Relaxed structures: Cu2TlSe2

The amount of S in Cu2TlSe2 was varied, by putting it in place of one Se atom in cells of 25 and 10 atoms. In each cell the atoms and the lattice relaxed.

Cu2TlSe2 (I4/mmm), relaxed in r2SCAN (VASP):
{"group": "I4/mmm", "cell": {"a": 3.858, "c": 14.298}, "sites": [["Cu", "4d", 0, 0.5, 0.25], ["Se", "4e", 0, 0, 0.3558], ["Tl", "2a", 0, 0, 0]]}

Cu2TlSe2 (I4/mmm), relaxed in PBE (SIESTA):
{"group": "I4/mmm", "cell": {"a": 3.88, "c": 14.468}, "sites": [["Cu", "4d", 0, 0.5, 0.25], ["Se", "4e", 0, 0, 0.3588], ["Tl", "2a", 0, 0, 0]]}

S substituting for Se in Cu2TlSe2 (I4/mmm), 10% S, relaxed in r2SCAN (VASP):
{"group": "I4", "cell": {"a": 8.597, "c": 14.26}, "sites": [["Cu", "4b", 0, 0.5, 0.4502], ["Cu", "8c", 0.0985, 0.1956, 0.4533], ["Cu", "8c", 0.1003, 0.2006, 0.9495], ["S", "2a", 0, 0, 0.5486], ["Se", "2a", 0, 0, 0.8435], ["Se", "8c", 0.0984, 0.7006, 0.3445], ["Se", "8c", 0.1005, 0.7004, 0.0566], ["Tl", "2a", 0, 0, 0.2008], ["Tl", "8c", 0.0987, 0.7028, 0.6977]]}

S substituting for Se in Cu2TlSe2 (I4/mmm), 10% S, relaxed in PBEsol (VASP):
{"group": "I4", "cell": {"a": 8.436, "c": 14.044}, "sites": [["Cu", "4b", 0, 0.5, 0.4501], ["Cu", "8c", 0.0988, 0.1965, 0.4536], ["Cu", "8c", 0.1008, 0.2005, 0.9494], ["S", "2a", 0, 0, 0.5513], ["Se", "2a", 0, 0, 0.8402], ["Se", "8c", 0.0982, 0.7009, 0.3411], ["Se", "8c", 0.0996, 0.7007, 0.0601], ["Tl", "2a", 0, 0, 0.2009], ["Tl", "8c", 0.0982, 0.7035, 0.6975]]}

S substituting for Se in Cu2TlSe2 (I4/mmm), 10% S, relaxed in PBE (SIESTA):
{"group": "I4", "cell": {"a": 8.665, "c": 14.391}, "sites": [["Cu", "4b", 0, 0.5, 0.45], ["Cu", "8c", 0.0986, 0.196, 0.454], ["Cu", "8c", 0.101, 0.2004, 0.9493], ["S", "2a", 0, 0, 0.5506], ["Se", "2a", 0, 0, 0.8404], ["Se", "8c", 0.0983, 0.7009, 0.3415], ["Se", "8c", 0.0994, 0.7007, 0.0596], ["Tl", "2a", 0, 0, 0.201], ["Tl", "8c", 0.0984, 0.7035, 0.6977]]}

S substituting for Se in Cu2TlSe2 (I4/mmm), 25% S, relaxed in r2SCAN (VASP):
10
Lattice="-3.8358 3.8358 0 -3.8306 -3.8306 0 -1.9153 -1.9153 7.0836" pbc="T T T"
Tl -3.831 -3.831 0.053
Tl -3.833 0.003 0.055
Se -1.915 -1.915 2.017
S -5.749 -1.913 2.133
Cu -5.75 -3.791 3.502
Cu -7.627 -1.914 3.502
Cu -3.87 -1.911 3.502
Cu -5.747 -0.034 3.502
Se -3.831 -3.831 5.028
Se -3.833 0.003 5.043

S substituting for Se in Cu2TlSe2 (I4/mmm), 25% S, relaxed in PBEsol (VASP):
10
Lattice="-3.763 3.763 0 -3.7591 -3.7591 0 -1.8796 -1.8796 6.9859" pbc="T T T"
Tl -3.761 0.002 0.05
Tl -3.759 -3.759 0.052
Se -1.88 -1.88 1.938
S -5.641 -1.878 2.068
Cu -5.641 -3.729 3.452
Cu -7.492 -1.878 3.452
Cu -3.789 -1.877 3.452
Cu -5.64 -0.026 3.452
Se -3.759 -3.759 5.006
Se -3.761 0.002 5.02

S substituting for Se in Cu2TlSe2 (I4/mmm), 25% S, relaxed in PBE (SIESTA):
10
Lattice="-3.8687 3.8687 0 -3.8672 -3.8672 0 -1.9336 -1.9336 7.1315" pbc="T T T"
Tl -3.867 -3.867 0.045
Tl -3.868 0.001 0.056
Se -1.934 -1.934 1.988
S -5.802 -1.933 2.119
Cu -5.803 -3.829 3.521
Cu -7.698 -1.935 3.521
Cu -3.905 -1.931 3.521
Cu -5.8 -0.037 3.521
Se -3.867 -3.867 5.109
Se -3.868 0.001 5.125
